Computed properties of Y2ScInN4 (C2)

This crystal was modelled from Y2ScGaN4 (Pmmm; itself made from ScN by substitution) by replacing Ga by In, then rearranging the Sc and Y atoms into a pattern of space group C2.

Method
Structure relaxed by HSE06 in the program VASP. Relaxed separately: r2SCAN (VASP).

Computing times, on virtual CPUs of a shared Intel Xeon server
Method | k-points | One run
HSE06 (VASP) | 3×3×3 | 29 min on 16 CPUs
r2SCAN (VASP) | 5×5×5 | 4.4 min on 8 CPUs
LAK (VASP) | 5×5×5 | 8.2 min on 4 CPUs
SCAN0 (VASP) | 3×3×3 | 28 min on 16 CPUs
G0W0@HSE06 (VASP) | 2×2×2 | 29 min on 16 CPUs
evGW0@r2SCAN (VASP) | 2×2×2 | 28 min on 16 CPUs
One run is the wall time to compute the 16-atom cell from scratch, at fixed geometry with those k-points, plus any analysis of its bands, orbitals and charges, which differs between methods. Semilocal runs correct the energies, forces and stresses of HSE06 (VASP) for a coarse k-mesh, and a single run's time leaves them out.

The HSE06 k-mesh is coarse, which can put its gap about 0.05 eV off.

Structure
The crystal is monoclinic (C2). Its primitive cell in fractional coordinates:
a, b, c = 5.801, 5.808, 7.463 Å; α, β, γ = 105.12°, 105.08°, 109.29°
N 0.3653 0.8651 0.2431
N 0.8777 0.3779 0.2431
N 0.0103 0.01 0.5073
N 0.4969 0.4972 0.5073
N 0.6265 0.1386 0.7536
N 0.1271 0.615 0.7536
N 0.7467 0.7353 0.994
N 0.2473 0.2587 0.994
Sc 0.998 0.498 0.996
Sc 0.3757 0.3757 0.7513
Y 0.4982 0.9982 0.9963
Y 0.8739 0.8739 0.7479
Y 0.1286 0.1286 0.2573
Y 0.6254 0.6254 0.2508
In 0.248 0.748 0.4961
In 0.7542 0.2542 0.5084

Properties
Method | Band gap (eV) | Formation energy (eV/atom) | Volume per atom (Å³)
HSE06 | 1.85 | −1.381 | 13.25
r2SCAN | 1.23 | −1.513 | 13.41

In HSE06 the gap is direct in this ordered cell; the valence edge is mainly N p; the conduction edge is mainly Y d and Sc d. The self-consistent evGW0@r2SCAN in the program VASP gives a band gap of 1.63 eV. SCAN0 typically makes a semiconductor's gap 0.7 eV too wide. The hybrid SCAN0 in the program VASP disagrees on the band gap, giving 2.83 eV. Local-orbital PBEsol in the program SIESTA disagrees on the band gap, giving 0.68 eV.

Stability
At 0 K, the machine-learned potential PET-OMat-S finds no imaginary vibration in a supercell of 64 atoms. In HSE06 another ordering, of space group Fmmm, lies 4 meV/atom lower.